Orthorhombic SrMnB3O7 from first principles

The starting structure is that of CaAlB3O7 (Cmme), with Al replaced by Mn, and Ca replaced by Sr.

Method
VASP relaxed the atoms and the lattice in PBE+U, with PBE PAW potentials (B, O, Mn_pv, Sr_sv), a 520 eV cutoff, Gaussian smearing of 0.05 eV, U = 3.9 eV on Mn d and 4×4×5 k-points along the computed cell's own vectors. r2SCAN was run once at that geometry, with no U, from the same starting spins. The spins are collinear and spin–orbit coupling is left out, so no moment has an orbital part. An atom's moment is the part within a sphere round it, so the atoms' moments needn't add up to the cell's. In a test, such moments on V to Ni lay typically 0.2 to 0.4 μB from measured ordered moments. In a test, a search of spin orders like the one below ended with antiparallel spins for three in four known antiferromagnets, and with parallel ones for seven in eight ferromagnets.

Computing times, on virtual CPUs of a shared server
Method | k-points | Work | Runs | Total CPU time
PBE+U (VASP) | 4×4×5 | 1 cell of 24 atoms, relaxed | 3 | 35 min
r2SCAN (VASP) | 4×4×5 | 1 cell of 24 atoms, fixed geometry | 1 | 32 min
A total includes any relaxation, mostly from another method's geometry, and further runs for band edges, spin states, other properties or references, whose cells and meshes can differ.

The PBE+U formation energy is against the pure elements, each relaxed by the same method but with no U on Mn. It includes the fitted corrections of Wang et al. (2021) that the Materials Project uses: −0.687 eV for each O and −1.668 eV for each Mn. In a test on known compounds, such values lay typically 0.05 eV per atom from measured enthalpies, and over 0.18 in one case of ten. It doesn't show whether the crystal is stable against other compounds.

Structure
The crystal is orthorhombic (Cmme). Its 24-atom cell in fractional coordinates:
a, b, c = 7.248, 7.248, 4.656 Å; α, β, γ = 90°, 90°, 111.08°
B 0.8643 0.1357 0.4655
B 0.3643 0.6357 0.5345
B 0.25 0.25 0.5
B 0.6357 0.3643 0.4655
B 0.1357 0.8643 0.5345
B 0.75 0.75 0.5
O 0.1325 0.8675 0.2272
O 0.6325 0.3675 0.7728
O 0.2786 0.4288 0.6795
O 0.5712 0.7214 0.6795
O 0.2214 0.0712 0.6795
O 0.7214 0.5712 0.3205
O 0.9288 0.7786 0.6795
O 0.8675 0.1325 0.7728
O 0.4288 0.2786 0.3205
O 0.75 0.25 0.3507
O 0.25 0.75 0.6493
O 0.7786 0.9288 0.3205
O 0.0712 0.2214 0.3205
O 0.3675 0.6325 0.2272
Mn 0.5 0.5 0
Mn 0 0 0
Sr 0 0.5 0
Sr 0.5 0 0

Spin moments in μB, in the same order of atoms:
PBE+U: 0.01 0.01 0.01 0.01 0.01 0.01 −0.03 −0.03 0.01 0.01 0.01 0.01 0.01 −0.03 0.01 −0.01 −0.01 0.01 0.01 −0.03 3.88 3.88 0.00 0.00
r2SCAN: 0.01 0.01 0.01 0.01 0.01 0.01 −0.01 −0.01 0.03 0.03 0.03 0.03 0.03 −0.01 0.03 −0.01 −0.01 0.03 0.03 −0.01 3.76 3.76 0.00 0.00

Results
Property | Method and value
Net spin moment of the 24-atom cell | PBE+U gives 8.00 μB, r2SCAN gives 8.00 μB
Formation energy | PBE+U gives −2.851 eV/atom
Volume | PBE+U gives 9.51 Å³ per atom

In PBE+U the state given has parallel spins, and a gap at the computed k-points. Its spins started with sizes of 5 μB on Mn. The crystal was first relaxed from a start with parallel spins, and one other pattern of signs was then tried at that geometry. The first state is the one given. The other had antiparallel spins that cancel, and lay 5 meV per atom of Mn above it. So small a difference leaves the true order open. The relaxation kept the symmetry of the atoms and their starting spins. Any distortions of under 0.02 Å were then averaged out.